Tetragonal Rb2AgBr7 from first principles

Rb2AgBr7 was built from Rb2AuBr7 (I4/mmm) by replacing Au by Ag.

HSE06: hybrid DFT (VASP), gave the structure
G0W0@PBE: many-body GW (VASP), at the HSE06 geometry
r2SCAN: meta-GGA DFT (VASP), relaxed for itself

Computing times, on virtual CPUs of a shared Intel Xeon server
Method | k-points | One run
HSE06 (VASP) | 2×2×2 | not given
r2SCAN (VASP) | 4×4×4 | not given
rSCAN (GPAW) | 4×4×4 | 19 min on 6 CPUs
MS-PBEl (VASP) | 4×4×4 | not given
M06-SX (VASP) | 2×2×2 | not given
G0W0@PBE (VASP) | 2×2×2 | not given
evGW0@PBEsol (VASP) | 2×2×2 | not given
One run is the wall time to compute the 10-atom cell from scratch, at fixed geometry with those k-points, plus any analysis of its bands, orbitals and charges, which differs between methods. Semilocal runs correct the energies, forces and stresses of HSE06 (VASP) and M06-SX (VASP) for a coarse k-mesh, and a single run's time leaves them out.

A machine-learned potential finds that this structure, once disturbed, distorts and gains at least 29 meV per atom. The G0W0@PBE gap is rough, as its basis and k-mesh aren't fully converged. The formation energy's elemental references include the Br2 molecule. The HSE06 k-mesh is coarse, which can put its gap about 0.05 eV off.

Property | Method and value
Band gap (eV) | HSE06 gives 1.29, G0W0@PBE gives 1.68, r2SCAN gives 0.65
Formation energy (eV/atom) | HSE06 gives −0.873, r2SCAN gives −1.036
Volume per atom (Å³) | HSE06 gives 37.46, r2SCAN gives 36.02
Harmonic-mean electron mass (m_e) | HSE06 gives 0.324, r2SCAN gives 0.216

In HSE06 the gap is direct. The self-consistent evGW0@PBEsol in the program VASP gives a band gap of 1.89 eV.

At 0 K, the machine-learned potential PET-MAD-S 1.6 finds it unstable, with imaginary vibration at the zone centre (down to 30i cm⁻¹).

The crystal is tetragonal (I4/mmm). Its primitive cell in fractional coordinates:
a, b, c = 8.087, 8.087, 8.087 Å; α, β, γ = 119.9°, 119.9°, 90.17°
Br 0.5 0.5 0
Br 0.2793 0.2793 0
Br 0.7207 0.7207 0
Br 0.2152 0.2152 0.4304
Br 0.7848 0.7848 0.5696
Br 0.2152 0.7848 0
Br 0.7848 0.2152 0
Rb 0.75 0.25 0.5
Rb 0.25 0.75 0.5
Ag 0 0 0